Relaxed structures: TaMoS2Se2

In TaMoS2Se2, one Mo atom in 4 was replaced by V or Sb. All runs used one cell of 24 atoms, in which the atoms and the lattice relaxed.

V substituting for Mo in TaMoS2Se2 (P-6m2), 1 in 4, relaxed in PBE+D3(BJ) (VASP):
{"group": "P-6m2", "cell": {"a": 6.578, "c": 12.285}, "sites": [["Mo", "3j", 0.0025, 0.5013, 0], ["S", "2g", 0, 0, 0.3724], ["S", "6n", 0.5, 0.0001, 0.3719], ["Se", "2h", "1/3", "2/3", 0.1372], ["Se", "6n", 0.3273, 0.1637, 0.1333], ["Ta", "1d", "1/3", "2/3", 0.5], ["Ta", "3k", 0.3336, 0.1668, 0.5], ["V", "1a", 0, 0, 0]]}

Sb substituting for Mo in TaMoS2Se2 (P-6m2), 1 in 4, relaxed in PBE+D3(BJ) (VASP):
{"group": "P-6m2", "cell": {"a": 6.728, "c": 12.187}, "sites": [["Mo", "3j", 0.5034, 0.0069, 0], ["S", "2g", 0, 0, 0.372], ["S", "6n", 0.5003, 0.0006, 0.3737], ["Sb", "1a", 0, 0, 0], ["Se", "2h", "1/3", "2/3", 0.1328], ["Se", "6n", 0.3549, 0.1775, 0.1408], ["Ta", "1d", "1/3", "2/3", 0.5], ["Ta", "3k", 0.3297, 0.1649, 0.5]]}
